Relaxed structures: CoNi2Al3

The Co and Ni atoms of CoNi2Al3 were arranged in different patterns on the sites that they share. All patterns used one cell of 12 atoms with 6 of these sites, and the atoms and the lattice relaxed.

CoNi2Al3 (C2/m), relaxed in PBEsol (VASP):
{"group": "C2/m", "cell": {"a": 6.983, "b": 4.032, "c": 4.941, "beta": 90.07}, "sites": [["Al", "2b", 0, 0.5, 0], ["Al", "4i", 0.1667, 0, 0.6651], ["Co", "2d", 0, 0.5, 0.5], ["Ni", "4i", 0.1666, 0, 0.1705]]}
